Relaxed structures from a DFT study of In2O3 (Ia-3) with Si on 3.12% of the In sites (9.5×10²⁰ cm⁻³); periodic array of neutral dopants, site beside 6 O, at the undoped r2SCAN lattice

They can include metastable forms, forms that only their symmetry keeps from distorting, and reference structures, such as a clean host or a free molecule. Many lattices were held, and may come from another functional.

A doped cell (31 In, 48 O and 1 Si atoms), relaxed in r2SCAN on the undoped crystal's lattice:
80
Lattice="10.1568 0 0 0 10.1568 0 0 0 10.1568" pbc="T T T"
In 0.007 0.047 0.009
In 2.514 2.886 0.008
In 5.086 5.069 0
In 7.658 7.31 0.021
In 2.545 7.974 0.005
In 5.076 10.152 0.011
O 3.641 1.343 0.966
O 6.531 3.753 0.955
O 1.462 6.434 0.99
O 8.737 8.871 1.009
O 9.156 1.507 1.282
O 0.926 3.693 1.299
O 6.063 6.5 1.3
O 4.111 8.732 1.342
O 6.411 0.99 1.413
O 3.745 4.103 1.427
O 8.825 6.048 1.444
O 1.329 9.196 1.436
In 5.077 2.538 2.204
In 0.005 7.619 2.214
In 2.877 0 2.539
In 7.934 0 2.539
In 2.191 5.078 2.539
In 7.296 5.078 2.539
In 0.005 2.538 2.864
In 5.077 7.619 2.874
O 1.329 0.961 3.642
O 8.825 4.109 3.635
O 4.111 1.425 3.736
O 3.745 6.054 3.651
O 6.411 9.167 3.665
O 6.063 3.656 3.779
O 0.926 6.464 3.779
O 9.156 8.65 3.796
O 8.737 1.285 4.069
O 1.462 3.723 4.088
O 6.531 6.404 4.124
O 3.641 8.814 4.112
In 5.076 0.005 5.068
In 2.545 2.183 5.073
In 7.658 2.847 5.057
In 10.152 5.004 5.123
In 5.086 5.088 5.078
In 2.514 7.271 5.07
In 7.592 7.908 5.139
In 0.007 10.11 5.069
O 6.502 1.375 6.056
O 3.719 3.734 6.056
O 1.401 8.77 6.073
O 9.291 3.458 6.228
O 1.002 1.361 6.402
O 4.098 6.493 6.418
O 6.041 8.751 6.419
O 3.752 0.969 6.504
O 1.283 6.036 6.518
O 8.42 6.095 6.508
O 8.805 9.078 6.531
O 6.565 4.186 6.66
In 5.078 2.524 7.294
In -0.001 7.589 7.369
In 2.206 0 7.618
In 7.283 0 7.618
In 2.875 5.078 7.618
Si 7.637 5.078 7.618
In -0.001 2.567 7.866
In 5.078 7.633 7.942
O 6.565 5.971 8.575
O 8.805 1.079 8.704
O 1.283 4.121 8.717
O 8.42 4.061 8.727
O 3.752 9.188 8.731
O 6.041 1.405 8.816
O 4.098 3.664 8.817
O 1.002 8.796 8.833
O 9.291 6.698 9.007
O 1.401 1.387 9.162
O 3.719 6.423 9.179
O 6.502 8.782 9.179
In 7.592 2.249 10.096
In 10.152 5.153 10.112

A doped cell (31 In, 48 O and 1 Si atoms), relaxed in r2SCAN on the undoped crystal's lattice:
80
Lattice="10.1568 0 0 0 10.1568 0 0 0 10.1568" pbc="T T T"
Si 0 0.001 0
In 5.079 0 0
In 7.672 2.138 0.037
In 2.51 2.854 0.034
In 0 5.078 0
In 5.078 5.078 0
O 8.941 8.945 0.722
O 3.698 1.357 0.954
O 6.533 3.727 0.971
O 1.422 6.486 0.957
O 9.436 1.216 1.212
O 1.212 9.437 1.216
O 6.055 6.532 1.322
O 4.028 8.75 1.342
O 6.486 0.957 1.422
O 0.954 3.698 1.357
O 3.729 4.112 1.429
O 8.816 6.128 1.408
In 0.038 7.673 2.138
In 5.101 2.555 2.202
In 2.855 0.034 2.511
In 7.287 5.1 2.531
In 8.019 10.12 2.485
In 2.203 5.1 2.555
In 0.034 2.51 2.854
In 5.057 7.625 2.87
O 8.835 4.1 3.623
O 6.431 9.185 3.623
O 1.358 0.954 3.698
O 4.113 1.429 3.729
O 6.061 3.662 3.738
O 3.737 6.061 3.663
O 0.972 6.533 3.726
O 9.201 8.735 3.672
O 8.75 1.341 4.028
O 1.429 3.729 4.112
O 6.495 6.419 4.096
O 3.624 8.835 4.101
In 0.001 0 5.079
In 5.079 0 5.078
In 2.555 2.203 5.1
In 7.626 2.87 5.057
In 0 5.078 5.078
In 5.078 5.078 5.079
In 2.531 7.287 5.1
In 7.603 7.954 5.056
O 8.729 6.428 6.045
O 6.533 1.323 6.056
O 3.662 3.738 6.062
O 1.408 8.816 6.13
O 9.186 3.624 6.43
O 4.095 6.494 6.42
O 6.045 8.729 6.428
O 3.727 0.972 6.532
O 0.958 1.423 6.486
O 6.419 4.096 6.494
O 1.322 6.056 6.533
O 8.801 9.203 6.459
In 5.1 2.531 7.287
In 10.124 7.647 7.302
In 2.869 5.057 7.626
In 7.954 5.057 7.602
In 7.303 10.124 7.646
In 2.138 0.038 7.672
In 10.119 2.485 8.019
In 5.057 7.602 7.954
O 1.341 4.027 8.749
O 6.428 6.044 8.728
O 3.672 9.2 8.734
O 6.129 1.408 8.815
O 4.101 3.624 8.834
O 9.203 6.46 8.8
O 8.944 0.722 8.941
O 0.722 8.942 8.944
O 8.734 3.672 9.199
O 3.623 6.431 9.185
O 6.46 8.8 9.203
O 1.215 1.212 9.435
In 7.647 7.302 10.124
In 2.484 8.02 10.119
